Relaxed structures: MgTi5Ni6

In MgTi5Ni6, one Ti atom in 10 (site 2 of 3) was replaced by Nb or Ag. All runs used one cell of 24 atoms, in which the atoms and the lattice relaxed.

MgTi5Ni6 (started in C2/m), relaxed in r2SCAN+rVV10:
{"group": "Immm", "cell": {"a": 4.213, "b": 6.054, "c": 12.631}, "sites": [["Mg", "2a", 0, 0, 0], ["Ni", "4h", 0, 0.2167, 0.5], ["Ni", "8l", 0, 0.2705, 0.1809], ["Ti", "2d", 0, 0.5, 0], ["Ti", "4i", 0, 0, 0.3307], ["Ti", "4j", 0, 0.5, 0.3424]]}

MgTi5Ni6 (C2/m), relaxed in HSE06:
{"group": "C2/m", "cell": {"a": 7.409, "b": 12.661, "c": 4.216, "beta": 124.66}, "sites": [["Mg", "2a", 0, 0, 0], ["Ni", "4i", 0.2134, 0.5, 0.2137], ["Ni", "8j", 0.2257, 0.3175, 0.7258], ["Ti", "2d", 0, 0.5, 0.5], ["Ti", "4g", 0, 0.3309, 0], ["Ti", "4h", 0, 0.1595, 0.5]]}

Nb substituting for Ti (site 2 of 3) in MgTi5Ni6 (C2/m), 1 in 10, relaxed in r2SCAN:
24
Lattice="-2.1019 2.9971 6.3493 2.1019 -2.9971 6.3493 4.2488 6.0265 0" pbc="T T T"
Ni 0.037 1.712 1.938
Ni 4.212 4.314 1.938
Ti 2.124 3.013 2
Ni 2.414 1.682 4.141
Ni 1.835 4.344 4.141
Nb 0 0 4.213
Ti 0.045 2.655 4.294
Ti 4.204 3.371 4.294
Ti 1.988 0.039 6.139
Ti 2.261 5.987 6.139
Ni 4.241 1.412 6.292
Ni 0.008 4.615 6.292
Mg 2.124 3.013 6.497
Ni 0.007 1.451 6.643
Ni 4.242 4.576 6.643
Ti 0 0 8.537
Ni 2.115 1.393 8.559
Ti -0.155 3.032 8.619
Ti 4.404 2.995 8.619
Ni 2.133 4.633 8.559
Ni 0.291 1.385 10.508
Ti 2.124 3.013 10.523
Ni 3.958 4.641 10.508
Mg 0 0 12.695

Nb substituting for Ti (site 2 of 3) in MgTi5Ni6 (C2/m), 1 in 10, relaxed in PBEsol:
24
Lattice="-2.091 2.9856 6.3104 2.091 -2.9856 6.3104 4.2223 6.0003 0" pbc="T T T"
Ni 0.03 1.694 1.933
Ni 4.192 4.307 1.933
Ti 2.111 3 1.984
Ni 2.39 1.673 4.118
Ni 1.832 4.328 4.118
Nb 0 0 4.189
Ti 0.042 2.647 4.273
Ti 4.181 3.354 4.273
Ti 1.98 0.041 6.101
Ti 2.243 5.959 6.101
Ni 4.221 1.398 6.246
Ni 0.002 4.602 6.246
Mg 2.111 3 6.468
Ni 0.004 1.445 6.594
Ni 4.219 4.556 6.594
Ti 0 0 8.48
Ni 2.101 1.368 8.517
Ni 2.122 4.633 8.517
Ti -0.154 3.022 8.563
Ti 4.376 2.978 8.563
Ni 0.274 1.387 10.442
Ni 3.948 4.613 10.442
Ti 2.111 3 10.452
Mg 0 0 12.614

Nb substituting for Ti (site 2 of 3) in MgTi5Ni6 (C2/m), 1 in 10, relaxed in r2SCAN+rVV10:
24
Lattice="-2.0942 2.9861 6.3301 2.0942 -2.9861 6.3301 4.2356 6.006 0" pbc="T T T"
Ni 0.041 1.711 1.925
Ni 4.195 4.295 1.925
Ti 2.118 3.003 1.991
Ni 2.41 1.679 4.131
Ni 1.825 4.327 4.131
Nb 0 0 4.2
Ti 0.044 2.64 4.282
Ti 4.191 3.366 4.282
Ti 1.977 0.041 6.115
Ti 2.258 5.964 6.115
Ni 4.227 1.417 6.274
Ni 0.008 4.589 6.274
Mg 2.118 3.003 6.475
Ni 0.008 1.449 6.624
Ni 4.227 4.557 6.624
Ti 0 0 8.514
Ni 2.108 1.397 8.528
Ni 2.128 4.609 8.528
Ti -0.159 3.021 8.596
Ti 4.395 2.985 8.596
Ni 0.294 1.381 10.484
Ti 2.118 3.003 10.494
Ni 3.942 4.625 10.484
Mg 0 0 12.657

Nb substituting for Ti (site 2 of 3) in MgTi5Ni6 (C2/m), 1 in 10, relaxed in HSE06:
24
Lattice="-2.0907 2.9936 6.3638 2.0907 -2.9936 6.3638 4.2332 6.0244 0" pbc="T T T"
Ni 0.055 1.745 1.91
Ni 4.179 4.279 1.91
Ti 2.117 3.012 2.017
Nb 0 0 4.217
Ni 2.434 1.7 4.16
Ni 1.799 4.324 4.16
Ti 0.047 2.611 4.279
Ti 4.186 3.413 4.279
Ti 1.965 0.036 6.13
Ti 2.268 5.989 6.13
Ni 4.218 1.392 6.328
Ni 0.015 4.632 6.328
Mg 2.117 3.012 6.5
Ni 0.008 1.447 6.681
Ni 4.225 4.577 6.681
Ti 0 0 8.557
Ni 2.114 1.432 8.562
Ni 2.119 4.592 8.562
Ti -0.188 3.021 8.683
Ti 4.421 3.003 8.683
Ni 0.323 1.358 10.532
Ti 2.117 3.012 10.549
Ni 3.91 4.667 10.532
Mg 0 0 12.726

Ag substituting for Ti (site 2 of 3) in MgTi5Ni6 (C2/m), 1 in 10, relaxed in r2SCAN:
24
Lattice="-2.109 3.0027 6.329 2.109 -3.0027 6.329 4.2509 6.0284 0" pbc="T T T"
Mg 0 0 0
Ni 0.023 1.701 2.013
Ti 2.125 3.014 2.048
Ni 4.228 4.328 2.013
Ni 2.341 1.629 4.112
Ni 1.91 4.399 4.112
Ag 0 0 4.177
Ti 0.031 2.862 4.295
Ti 4.22 3.167 4.295
Ti 2.055 0.029 6.228
Ti 2.196 5.999 6.228
Ni 4.259 1.363 6.275
Ni -0.008 4.666 6.275
Mg 2.125 3.014 6.448
Ni -0.007 1.439 6.56
Ni 4.258 4.589 6.56
Ti 0 0 8.477
Ti -0.079 3.023 8.479
Ti 4.33 3.005 8.479
Ni 2.125 1.357 8.557
Ni 2.126 4.671 8.557
Ni 0.216 1.438 10.449
Ni 4.035 4.591 10.449
Ti 2.125 3.014 10.478

Ag substituting for Ti (site 2 of 3) in MgTi5Ni6 (C2/m), 1 in 10, relaxed in PBEsol:
24
Lattice="-2.0973 2.9866 6.2933 2.0973 -2.9866 6.2933 4.2329 6 0" pbc="T T T"
Mg 0 0 0.003
Ni 0.02 1.692 2.007
Ti 2.116 3 2.034
Ni 4.213 4.308 2.007
Ag 0 0 4.149
Ni 2.326 1.622 4.089
Ni 1.907 4.378 4.089
Ti 0.032 2.842 4.279
Ti 4.201 3.158 4.279
Ti 2.047 0.034 6.189
Ni 4.242 1.355 6.234
Ni -0.009 4.645 6.234
Ti 2.186 5.966 6.189
Mg 2.116 3 6.416
Ni -0.012 1.423 6.516
Ni 4.245 4.577 6.516
Ti 0 0 8.431
Ti -0.077 3.011 8.429
Ti 4.309 2.989 8.429
Ni 2.109 1.342 8.515
Ni 2.124 4.658 8.515
Ni 0.21 1.437 10.392
Ti 2.116 3 10.413
Ni 4.023 4.563 10.392

Ag substituting for Ti (site 2 of 3) in MgTi5Ni6 (C2/m), 1 in 10, relaxed in r2SCAN+rVV10:
24
Lattice="-2.1023 2.9927 6.3075 2.1023 -2.9927 6.3075 4.2368 6.008 0" pbc="T T T"
Mg 0 0 0.001
Ni 0.021 1.691 2.006
Ti 2.118 3.004 2.042
Ni 4.216 4.317 2.006
Ni 2.331 1.625 4.103
Ni 1.906 4.383 4.103
Ag 0 0 4.162
Ti 0.03 2.848 4.284
Ti 4.207 3.16 4.284
Ti 2.048 0.029 6.203
Ti 2.189 5.979 6.203
Ni 4.244 1.362 6.256
Ni -0.007 4.646 6.256
Mg 2.118 3.004 6.427
Ni -0.007 1.436 6.532
Ni 4.244 4.572 6.532
Ti 0 0 8.447
Ni 2.117 1.354 8.524
Ti -0.079 3.013 8.45
Ti 4.316 2.995 8.45
Ni 2.12 4.654 8.524
Ni 0.212 1.432 10.416
Ti 2.118 3.004 10.442
Ni 4.024 4.576 10.416

Ag substituting for Ti (site 2 of 3) in MgTi5Ni6 (C2/m), 1 in 10, relaxed in HSE06:
24
Lattice="-2.1062 3.0055 6.3346 2.1062 -3.0055 6.3346 4.2463 6.0349 0" pbc="T T T"
Ni 0.034 1.712 2.005
Ni 4.213 4.323 2.005
Ti 2.123 3.017 2.055
Ni 2.361 1.634 4.102
Ni 1.885 4.4 4.102
Ag 0 0 4.2
Ti 0.035 2.876 4.268
Ti 4.211 3.159 4.268
Ti 2.057 0.023 6.253
Ni 4.245 1.344 6.293
Ni 0.002 4.691 6.293
Ti 2.189 6.012 6.253
Mg 2.123 3.017 6.446
Ni 0.008 1.448 6.605
Ni 4.239 4.587 6.605
Ti 0 0 8.477
Ti -0.082 3.022 8.505
Ti 4.328 3.013 8.505
Ni 2.14 1.351 8.551
Ni 2.106 4.684 8.551
Ni 0.244 1.423 10.436
Ni 4.002 4.612 10.436
Ti 2.123 3.017 10.491
Mg 0 0 12.664
